Crystal record: Zn2Cd4Se3Te3 (P3m1)

Zn2Cd4Se3Te3 was modelled from Mg2Cd4Se3Te3 (P3m1; itself made from CdSe by substitution) by replacing Mg by Zn.

Method
VASP relaxed the cell in PBEsol, with PBE PAW potentials (Zn, Se, Cd, Te), a 450 eV cutoff, Gaussian smearing of 0.02 eV. That geometry also served for the hybrid HSE06@PBE (GPAW). A copy was also relaxed with the machine-learned potential PET-OMAD-S.

Computing times, on virtual CPUs of a shared server
Method | k-points | One run
PBEsol (VASP) | 7×7×1 | not given
HSE06@PBE (GPAW) | 4×4×1 | 2 min on 4 CPUs
PET-OMAD-S | n/a | under 1 s on 1 CPU
One run is the wall time to compute the 12-atom cell from scratch, at fixed geometry with those k-points, plus any analysis of its bands, orbitals and charges, which differs between methods.

Spin-orbit coupling is left out of the properties listed below, though the crystal holds Te.

Properties
Property | Method and value
Band gap (eV) | PBEsol gives 0.11, HSE06@PBE gives 0.89
Formation energy (eV/atom) | PBEsol gives −0.448, PET-OMAD-S gives −0.455
Volume per atom (Å³) | PBEsol gives 29.11, PET-OMAD-S gives 29.11
Bulk modulus (GPa) | PET-OMAD-S gives 47

The PBEsol gap is so narrow that the bands may be crossed or inverted.

Stability
At 0 K, PET-OMAD-S finds no imaginary vibration in a supercell of 48 atoms.

Structure
data_Zn2Cd4Se3Te3
_symmetry_space_group_name_H-M 'P3m1'
_symmetry_Int_Tables_number 156
_cell_length_a 4.335
_cell_length_b 4.335
_cell_length_c 21.463
_cell_angle_alpha 90
_cell_angle_beta 90
_cell_angle_gamma 120
loop_
_atom_site_label
_atom_site_fract_x
_atom_site_fract_y
_atom_site_fract_z
Zn1 0.6667 0.3333 0.6645
Zn2 0.6667 0.3333 0.3394
Se1 0.3333 0.6667 0.6942
Se2 0.6667 0.3333 0.5505
Se3 0.3333 0.6667 0.0415
Cd1 0.3333 0.6667 0.8168
Cd2 0.3333 0.6667 0.51
Cd3 0.3333 0.6667 0.1637
Cd4 0.6667 0.3333 0.001
Te1 0.6667 0.3333 0.8705
Te2 0.3333 0.6667 0.3791
Te3 0.6667 0.3333 0.2171